Relaxed structures: CsGdCdTe3

One point defect at a time was put into CsGdCdTe3: Te vacancy (3-fold site); Te interstitial; Gd interstitial. The perfect cell has 36 atoms. Its lattice was held, and the atoms relaxed.

CsGdCdTe3 (Cmcm), spin-polarized, relaxed in PBEsol:
{"group": "Cmcm", "cell": {"a": 4.485, "b": 16.755, "c": 11.688}, "sites": [["Cd", "4c", 0, 0.4628, 0.25], ["Cs", "4c", 0, 0.2494, 0.75], ["Gd", "4a", 0, 0, 0], ["Te", "4c", 0, 0.0671, 0.25], ["Te", "8f", 0, 0.376, 0.0474]]}

A neutral Te vacancy (3-fold site) in CsGdCdTe3 (Cmcm), 36-atom cell, spin-polarized, relaxed in PBEsol:
35
Lattice="6.7279 8.3775 0 -6.7279 8.3775 0 0 0 11.6881" pbc="T T T"
Gd -0.075 0.164 0.07
Gd 2.243 8.364 0.059
Gd -2.168 8.541 0.07
Te -0.057 6.342 0.592
Te 4.542 6.342 0.592
Cd -4.485 7.438 2.207
Te 0.06 1.096 2.981
Cs -2.201 4.142 2.984
Cs 2.243 4.196 2.951
Cd -0.042 7.79 2.98
Cd 4.528 7.79 2.98
Te -2.302 9.473 2.981
Te 2.243 9.489 2.967
Cs -0.042 12.52 2.984
Te -4.485 6.354 5.025
Te -0.005 6.28 5.322
Te 4.49 6.28 5.322
Gd -6.674 8.329 5.844
Gd -2.297 8.329 5.844
Gd 2.243 8.343 5.881
Te -0.029 10.4 6.411
Te 4.515 10.4 6.411
Te -4.485 10.453 6.431
Cs 2.243 12.582 8.481
Cs -0.009 4.196 8.746
Cs -2.233 12.574 8.746
Te 2.243 7.25 8.824
Cd -4.485 9.039 8.808
Cd -0.008 8.991 8.797
Cd 4.494 8.991 8.797
Te -2.274 7.264 8.881
Te 0.031 15.642 8.881
Te 0.059 10.515 11.138
Te 4.426 10.515 11.138
Te -4.485 10.501 11.175

A neutral Te interstitial in CsGdCdTe3 (Cmcm), 36-atom cell, spin-polarized, relaxed in PBEsol:
37
Lattice="6.7279 8.3775 0 -6.7279 8.3775 0 0 0 11.6881" pbc="T T T"
Gd 2.206 8.312 0.032
Gd -0.035 16.693 0.042
Te -4.49 6.245 0.541
Te 4.491 6.247 0.533
Te -0.089 6.339 0.677
Cs 2.244 4.297 2.604
Te 0.003 1.091 2.912
Cd -4.48 7.695 2.915
Cd 4.541 7.673 2.932
Te -2.114 9.374 2.886
Cs -2.265 4.133 2.997
Te 2.302 9.424 2.965
Cs 0.012 12.517 2.981
Cd 0.131 7.666 3.079
Te 0.175 6.031 5.321
Te -4.481 6.296 5.316
Te 4.691 6.321 5.342
Te -3.788 10.461 5.251
Gd -2.002 8.081 5.791
Gd 0.144 0.205 5.88
Gd 2.353 8.229 5.884
Te 0.098 10.292 6.376
Te 4.357 10.436 6.453
Te 1.245 2.711 7.295
Te -2.41 7.433 8.735
Cs -2.266 12.433 8.667
Cs 2.148 12.522 8.728
Te 2.234 7.134 8.829
Cd 0.052 8.944 8.787
Cd 4.44 8.968 8.803
Te -0.056 15.595 8.779
Cd -4.674 9.057 8.982
Cs -0.503 4.531 9.471
Te -0.012 10.416 11.139
Te 4.402 10.364 11.22
Te -4.542 10.461 11.351
Gd -2.311 8.395 11.677
